Relaxed structures: HfNbRuZn

In HfNbRuZn, every Nb atom was replaced by Ti or Zr. Each began in the structure of HfNbRuZn, and the atoms and the lattice relaxed within its symmetry.

HfNbRuZn (I4/mmm), relaxed in optB88-vdW (VASP):
{"group": "I4/mmm", "cell": {"a": 4.431, "c": 13.722}, "sites": [["Hf", "4e", 0, 0, 0.3693], ["Nb", "4e", 0, 0, 0.1309], ["Ru", "4d", 0, 0.5, 0.25], ["Zn", "4c", 0, 0.5, 0]]}

HfNbRuZn (I4/mmm), relaxed in MS-PBEl (VASP):
{"group": "I4/mmm", "cell": {"a": 4.402, "c": 13.63}, "sites": [["Hf", "4e", 0, 0, 0.3694], ["Nb", "4e", 0, 0, 0.1306], ["Ru", "4d", 0, 0.5, 0.25], ["Zn", "4c", 0, 0.5, 0]]}

HfTiRuZn (I4/mmm), relaxed in PBEsol (our DFT code):
{"group": "I4/mmm", "cell": {"a": 4.438, "c": 12.865}, "sites": [["Hf", "4e", 0, 0, 0.3707], ["Ru", "4d", 0, 0.5, 0.25], ["Ti", "4e", 0, 0, 0.1288], ["Zn", "4c", 0, 0.5, 0]]}

HfTiRuZn (I4/mmm), relaxed in r2SCAN+SOC (our DFT code):
{"group": "I4/mmm", "cell": {"a": 4.469, "c": 12.924}, "sites": [["Hf", "4e", 0, 0, 0.3707], ["Ru", "4d", 0, 0.5, 0.25], ["Ti", "4e", 0, 0, 0.1282], ["Zn", "4c", 0, 0.5, 0]]}

HfTiRuZn (I4/mmm), relaxed in HSE06 (our DFT code):
{"group": "I4/mmm", "cell": {"a": 4.463, "c": 13.012}, "sites": [["Hf", "4e", 0, 0, 0.37], ["Ru", "4d", 0, 0.5, 0.25], ["Ti", "4e", 0, 0, 0.1292], ["Zn", "4c", 0, 0.5, 0]]}

HfTiRuZn (I4/mmm), relaxed in HISS (our DFT code):
{"group": "I4/mmm", "cell": {"a": 4.457, "c": 12.928}, "sites": [["Hf", "4e", 0, 0, 0.3703], ["Ru", "4d", 0, 0.5, 0.25], ["Ti", "4e", 0, 0, 0.1285], ["Zn", "4c", 0, 0.5, 0]]}

HfZrRuZn (I4/mmm), relaxed in PBEsol (our DFT code):
{"group": "I4/mmm", "cell": {"a": 4.569, "c": 13.179}, "sites": [["Hf", "4e", 0, 0, 0.3714], ["Ru", "4d", 0, 0.5, 0.25], ["Zn", "4c", 0, 0.5, 0], ["Zr", "4e", 0, 0, 0.1282]]}

HfZrRuZn (I4/mmm), relaxed in optB88-vdW (VASP):
{"group": "I4/mmm", "cell": {"a": 4.613, "c": 13.329}, "sites": [["Hf", "4e", 0, 0, 0.3708], ["Ru", "4d", 0, 0.5, 0.25], ["Zn", "4c", 0, 0.5, 0], ["Zr", "4e", 0, 0, 0.1282]]}

HfZrRuZn (I4/mmm), relaxed in MS-PBEl (VASP):
{"group": "I4/mmm", "cell": {"a": 4.586, "c": 13.346}, "sites": [["Hf", "4e", 0, 0, 0.3708], ["Ru", "4d", 0, 0.5, 0.25], ["Zn", "4c", 0, 0.5, 0], ["Zr", "4e", 0, 0, 0.1283]]}

HfZrRuZn (I4/mmm), relaxed in r2SCAN+SOC (our DFT code):
{"group": "I4/mmm", "cell": {"a": 4.599, "c": 13.297}, "sites": [["Hf", "4e", 0, 0, 0.3716], ["Ru", "4d", 0, 0.5, 0.25], ["Zn", "4c", 0, 0.5, 0], ["Zr", "4e", 0, 0, 0.128]]}

HfZrRuZn (I4/mmm), relaxed in HSE06 (our DFT code):
{"group": "I4/mmm", "cell": {"a": 4.592, "c": 13.388}, "sites": [["Hf", "4e", 0, 0, 0.3706], ["Ru", "4d", 0, 0.5, 0.25], ["Zn", "4c", 0, 0.5, 0], ["Zr", "4e", 0, 0, 0.1288]]}

HfZrRuZn (I4/mmm), relaxed in HISS (our DFT code):
{"group": "I4/mmm", "cell": {"a": 4.589, "c": 13.327}, "sites": [["Hf", "4e", 0, 0, 0.3711], ["Ru", "4d", 0, 0.5, 0.25], ["Zn", "4c", 0, 0.5, 0], ["Zr", "4e", 0, 0, 0.1283]]}

HfZrRuZn (I4/mmm), held on the lattice of HfNbRuZn, relaxed in r2SCAN (our DFT code):
{"group": "I4/mmm", "cell": {"a": 4.445, "c": 13.452}, "sites": [["Hf", "4e", 0, 0, 0.371], ["Ru", "4d", 0, 0.5, 0.25], ["Zn", "4c", 0, 0.5, 0], ["Zr", "4e", 0, 0, 0.1286]]}

HfZrRuZn (I4/mmm), held on the lattice of HfNbRuZn, relaxed in PBEsol (our DFT code):
{"group": "I4/mmm", "cell": {"a": 4.395, "c": 13.512}, "sites": [["Hf", "4e", 0, 0, 0.3702], ["Ru", "4d", 0, 0.5, 0.25], ["Zn", "4c", 0, 0.5, 0], ["Zr", "4e", 0, 0, 0.1292]]}

HfZrRuZn (I4/mmm), held on the lattice of HfNbRuZn, relaxed in r2SCAN+SOC (our DFT code):
{"group": "I4/mmm", "cell": {"a": 4.447, "c": 13.423}, "sites": [["Hf", "4e", 0, 0, 0.3712], ["Ru", "4d", 0, 0.5, 0.25], ["Zn", "4c", 0, 0.5, 0], ["Zr", "4e", 0, 0, 0.1285]]}

HfZrRuZn (I4/mmm), held on the lattice of HfNbRuZn, relaxed in HSE06 (our DFT code):
{"group": "I4/mmm", "cell": {"a": 4.446, "c": 13.448}, "sites": [["Hf", "4e", 0, 0, 0.3704], ["Ru", "4d", 0, 0.5, 0.25], ["Zn", "4c", 0, 0.5, 0], ["Zr", "4e", 0, 0, 0.129]]}

HfZrRuZn (I4/mmm), held on the lattice of HfNbRuZn, relaxed in HISS (our DFT code):
{"group": "I4/mmm", "cell": {"a": 4.453, "c": 13.305}, "sites": [["Hf", "4e", 0, 0, 0.3713], ["Ru", "4d", 0, 0.5, 0.25], ["Zn", "4c", 0, 0.5, 0], ["Zr", "4e", 0, 0, 0.1283]]}
